Relaxed structures: HfNbTiO6

In HfNbTiO6, every Ti atom was replaced by Si, Ge or Sn. Each began in the structure of HfNbTiO6, and the atoms and the lattice relaxed within its symmetry.

HfNbTiO6 (Imm2), spin-polarized, unstable to distortion according to a learned potential, relaxed in r2SCAN:
{"group": "Imm2", "cell": {"a": 3.513, "b": 4.944, "c": 10.485}, "sites": [["Hf", "2a", 0, 0, 0.9981], ["Nb", "2a", 0, 0, 0.6708], ["O", "4d", 0, 0.2441, 0.4998], ["O", "4d", 0, 0.2529, 0.8297], ["O", "4d", 0, 0.2546, 0.1688], ["Ti", "2a", 0, 0, 0.3346]]}

HfNbSnO6 (Imm2), unstable to distortion according to a learned potential, relaxed in r2SCAN:
{"group": "Imm2", "cell": {"a": 3.558, "b": 5.069, "c": 10.679}, "sites": [["Hf", "2a", 0, 0, 0.0006], ["Nb", "2a", 0, 0, 0.6686], ["O", "4d", 0, 0.2416, 0.8294], ["O", "4d", 0, 0.2495, 0.5033], ["O", "4d", 0, 0.2568, 0.1661], ["Sn", "2a", 0, 0, 0.3332]]}

HfNbSiO6 (Imm2), held on the lattice of HfNbTiO6, relaxed in PBE:
{"group": "Imm2", "cell": {"a": 3.539, "b": 4.979, "c": 10.553}, "sites": [["Hf", "2a", 0, 0, 0.0006], ["Nb", "2a", 0, 0, 0.6813], ["O", "4d", 0, 0.2394, 0.4877], ["O", "4d", 0, 0.2557, 0.1659], ["O", "4d", 0, 0.2574, 0.828], ["Si", "2a", 0, 0, 0.3551]]}
